Relaxed structures: CuZnO2

One point defect at a time was put into CuZnO2: O vacancy (next to 1 Cu and 3 Zn); Zn vacancy; Li interstitial. The perfect cell has 36 atoms. Its lattice was held, and the atoms relaxed.

A neutral O vacancy (next to 1 Cu and 3 Zn) in CuZnO2 (P3m1), 36-atom cell, relaxed in PBEsol (VASP):
{"group": "R3m", "cell": {"a": 9.55, "c": 15.761}, "sites": [["Cu", "3a", 0, 0, 0.2228], ["Cu", "3a", 0, 0, 0.5721], ["Cu", "3a", 0, 0, 0.9106], ["Cu", "18c", 0.0012, 0.3263, 0.2233], ["O", "3a", 0, 0, 0.0938], ["O", "3a", 0, 0, 0.4366], ["O", "9b", 0.1045, 0.5523, 0.2559], ["O", "9b", 0.1094, 0.5547, 0.593], ["O", "9b", 0.1096, 0.2192, 0.265], ["O", "18c", 0.0034, 0.3361, 0.4281], ["Zn", "9b", 0.0822, 0.5411, 0.3769], ["Zn", "9b", 0.108, 0.216, 0.3915], ["Zn", "9b", 0.1081, 0.5541, 0.7215]]}

A neutral Zn vacancy in CuZnO2 (P3m1), 36-atom cell, relaxed in PBEsol (VASP):
{"group": "R3m", "cell": {"a": 9.55, "c": 15.761}, "sites": [["Cu", "9b", 0.2041, 0.102, 0.9934], ["Cu", "9b", 0.2213, 0.4426, 0.0048], ["Cu", "9b", 0.2218, 0.4436, 0.3333], ["O", "3a", 0, 0, 0.0512], ["O", "3a", 0, 0, 0.3739], ["O", "3a", 0, 0, 0.6807], ["O", "9b", 0.2143, 0.4285, 0.5445], ["O", "9b", 0.2196, 0.4391, 0.2049], ["O", "9b", 0.2214, 0.4427, 0.8774], ["O", "18c", 0.0041, 0.3336, 0.7055], ["Zn", "3a", 0, 0, 0.1764], ["Zn", "3a", 0, 0, 0.5044], ["Zn", "18c", 0.0023, 0.3302, 0.8318]]}

A neutral Li interstitial in CuZnO2 (P3m1), 36-atom cell, relaxed in PBEsol (VASP):
{"group": "R3", "cell": {"a": 9.55, "c": 15.761}, "sites": [["Cu", "9b", 0.0853, 0.5687, 0.7909], ["Cu", "9b", 0.0941, 0.5642, 0.4428], ["Cu", "9b", 0.0974, 0.863, 0.442], ["Li", "3a", 0, 0, 0.0414], ["O", "9b", 0.1042, 0.8913, 0.9792], ["O", "9b", 0.1078, 0.5572, 0.3117], ["O", "9b", 0.1086, 0.8848, 0.311], ["O", "9b", 0.2033, 0.0858, 0.4788], ["O", "9b", 0.2076, 0.087, 0.144], ["O", "9b", 0.2116, 0.0921, 0.8055], ["Zn", "9b", 0.216, 0.4392, 0.9429], ["Zn", "9b", 0.2178, 0.4398, 0.5982], ["Zn", "9b", 0.2186, 0.106, 0.6084]]}
